Crystal record: ZnCdSn2As4 (P1)

This crystal was built from MgCdGe2As4 (I-4) by rearranging the Mg and Cd atoms into a pattern of space group P1, then replacing Mg by Zn, then replacing Ge by Sn.

r2SCAN: meta-GGA DFT (our DFT code), gave the structure
HSE06: hybrid DFT (VASP), at the r2SCAN geometry

Computing times, on virtual CPUs of a shared AMD EPYC server
Method | k-points | One run
r2SCAN (our DFT code) | 3×3×3 | 2.5 min on 4 CPUs
r2SCAN (VASP) | 3×3×3 | not given
r2SCAN+rVV10 (our DFT code) | 3×3×3 | 93 s on 2 CPUs
HSE06 (VASP) | 2×2×2 | not given
CAM-B3LYP (our DFT code) | 2×2×2 | 1.8 min on 4 CPUs
One run is the wall time to compute the 24-atom cell from scratch, at fixed geometry with those k-points, plus any analysis of its bands, orbitals and charges, which differs between methods.

Property | r2SCAN | HSE06
Band gap (eV) | 0.09 | 0.46
Formation energy (eV/atom) | −0.226 | n/a
Volume per atom (Å³) | 26.78 | n/a

The r2SCAN gap is so narrow that the bands may be crossed or inverted. CAM-B3LYP typically makes a semiconductor's gap 2.5 eV too wide. The hybrid CAM-B3LYP in our DFT code disagrees on the band gap, giving 2.55 eV.

At 0 K, the machine-learned potential MACE-MPA-0 finds no imaginary vibration at the zone centre.

The crystal is triclinic (P1). Its primitive cell in extended XYZ format, in Å:
24
Lattice="-2.9969 -2.997 -5.9589 -3.0008 -3.0008 5.9626 -11.988 5.9903 0.002" pbc="T T T"
Zn -11.943 5.935 0.004
Zn -6.018 0.004 -0.009
Zn -12.034 3.018 -2.981
Cd -12.009 0.05 0.02
Cd -6.011 -2.977 -2.966
Cd -8.924 -0.045 2.982
Sn -3.021 -2.966 0.009
Sn -8.944 -3.07 0.009
Sn -9.02 3.029 -0.02
Sn -5.936 -3.053 2.974
Sn -9.022 0.015 -2.99
Sn -12.021 3.026 2.994
As -13.595 1.479 1.582
As -4.375 -1.615 -4.525
As -7.444 1.459 1.4
As -4.57 -4.549 -1.4
As -7.5 -1.634 4.535
As -10.581 1.594 -1.575
As -4.592 -1.412 1.433
As -10.467 -1.539 1.472
As -13.492 1.606 -4.443
As -13.345 4.467 -1.461
As -7.48 -1.415 -1.42
As -10.485 1.502 4.445